Relaxed structures: BeSiN2

One point defect at a time was put into BeSiN2: N vacancy (site 2 of 2); Be-on-Si antisite. The perfect cell has 32 atoms. Its lattice was held, and the atoms relaxed.

A neutral N vacancy (site 2 of 2) in BeSiN2 (Pna21), 32-atom cell, spin-polarized, relaxed in r2SCAN (VASP):
31
Lattice="-4.9735 0 -4.6761 4.9735 0 -4.6761 0 -5.7459 -4.6761" pbc="T T T"
Be -0.497 -3.483 -11.604
N -2.925 -5.029 -9.932
N 2.08 -5.011 -9.906
N -0.445 -3.612 -9.906
Si 0.41 -5.054 -9.403
Si -2.1 -3.616 -9.355
Be 0.403 -2.145 -9.353
Si 2.921 -3.584 -9.349
N 0.398 -5.043 -7.636
N -2.124 -3.6 -7.603
N 2.892 -3.558 -7.596
N 0.419 -2.09 -7.59
N -2.04 -0.723 -7.584
Be 2.071 -5.038 -7.027
Be -0.398 -3.575 -7.027
Si -2.885 -2.145 -7.012
Si 2.043 -2.136 -7.009
Si -0.352 -0.57 -7.024
Be -2.723 -5.043 -6.915
N -0.429 -3.623 -5.267
N -2.886 -2.182 -5.267
N 2.082 -2.183 -5.263
N 4.558 -0.748 -5.333
N -0.422 -0.748 -5.221
Si 0.382 -5.084 -4.678
Be 0.399 -2.18 -4.69
Be -2.085 -0.727 -4.688
Be 2.915 -0.741 -4.669
N 0.433 -2.174 -2.905
N -2.08 -0.724 -2.905
Si -0.411 -0.727 -2.387

A neutral N vacancy (site 2 of 2) in BeSiN2 (Pna21), 32-atom cell, spin-polarized, relaxed in PBEsol (VASP):
31
Lattice="-4.9759 0 -4.6758 4.9759 0 -4.6758 0 -5.7439 -4.6758" pbc="T T T"
Be -0.49 -3.485 -11.606
N -2.926 -5.035 -9.932
N 2.088 -5.017 -9.906
N -0.438 -3.605 -9.909
Si 0.415 -5.051 -9.397
Si -2.098 -3.615 -9.355
Be 0.404 -2.148 -9.353
Si 2.927 -3.584 -9.346
N 0.402 -5.034 -7.627
N -2.119 -3.603 -7.596
N 2.898 -3.565 -7.587
N 0.412 -2.095 -7.597
N -2.042 -0.712 -7.587
Be 2.072 -5.034 -7.023
Be -0.401 -3.574 -7.025
Si -2.885 -2.14 -7.012
Si 2.041 -2.135 -7.008
Si -0.348 -0.565 -7.031
Be -2.739 -5.042 -6.917
N -0.421 -3.616 -5.269
N -2.892 -2.176 -5.26
N 2.078 -2.175 -5.256
N 4.552 -0.758 -5.328
N -0.424 -0.749 -5.223
Si 0.379 -5.086 -4.671
Be 0.402 -2.179 -4.689
Be -2.088 -0.726 -4.687
Be 2.916 -0.739 -4.668
N 0.432 -2.179 -2.915
N -2.088 -0.718 -2.916
Si -0.416 -0.728 -2.39

A neutral Be-on-Si antisite in BeSiN2 (Pna21), 32-atom cell, spin-polarized, relaxed in r2SCAN (VASP):
32
Lattice="-4.9735 0 -4.6761 4.9735 0 -4.6761 0 -5.7459 -4.6761" pbc="T T T"
N 0.388 -5.034 -12.283
Be -0.407 -3.599 -11.707
N -0.478 -3.465 -9.988
N -2.909 -5.017 -9.916
N 2.076 -5.03 -9.931
Si 2.878 -3.62 -9.371
Be 0.566 -5.248 -9.261
Si -2.078 -3.609 -9.339
Be 0.428 -2.151 -9.337
N 0.397 -5.026 -7.597
N -2.1 -3.576 -7.599
N 2.873 -3.576 -7.614
N 0.421 -2.122 -7.577
N -2.063 -0.731 -7.578
Be -2.91 -5.026 -6.976
Be 2.052 -5.018 -7.043
Be -0.394 -3.61 -7.042
Si 2.065 -2.154 -7.023
Si -2.91 -2.147 -7.016
Si -0.421 -0.698 -6.973
N -2.885 -2.171 -5.267
N 2.095 -2.174 -5.268
N -0.405 -0.702 -5.25
N 4.578 -0.704 -5.273
N -0.428 -3.605 -5.242
Si 0.417 -5.026 -4.683
Be 0.378 -2.131 -4.677
Be -2.045 -0.712 -4.679
Be 2.886 -0.706 -4.681
N 0.422 -2.126 -2.914
N -2.07 -0.735 -2.906
Si -0.419 -0.687 -2.366

A neutral Be-on-Si antisite in BeSiN2 (Pna21), 32-atom cell, spin-polarized, relaxed in PBEsol (VASP):
32
Lattice="-4.9759 0 -4.6758 4.9759 0 -4.6758 0 -5.7439 -4.6758" pbc="T T T"
N 0.398 -5.029 -12.283
Be -0.402 -3.601 -11.671
N -0.413 -3.567 -9.951
N -2.901 -5.022 -9.929
N 2.076 -5.025 -9.942
Si -2.033 -3.617 -9.35
Si 2.887 -3.616 -9.364
Be 0.475 -5.103 -9.307
Be 0.416 -2.183 -9.342
N 0.402 -5.016 -7.592
N -2.09 -3.58 -7.595
N 2.887 -3.58 -7.6
N 0.415 -2.13 -7.582
N -2.072 -0.723 -7.59
Be -2.91 -5.019 -6.985
Be 2.051 -5.013 -7.042
Be -0.4 -3.601 -7.027
Si 2.064 -2.154 -7.017
Si -2.913 -2.148 -7.02
Si -0.425 -0.697 -6.977
N -2.894 -2.164 -5.261
N 2.094 -2.173 -5.257
N 4.566 -0.712 -5.27
N -0.42 -3.592 -5.248
N -0.412 -0.705 -5.246
Si 0.425 -5.026 -4.689
Be 0.4 -2.127 -4.665
Be -2.055 -0.717 -4.679
Be 2.872 -0.715 -4.673
N 0.416 -2.135 -2.917
N -2.081 -0.727 -2.916
Si -0.423 -0.685 -2.374
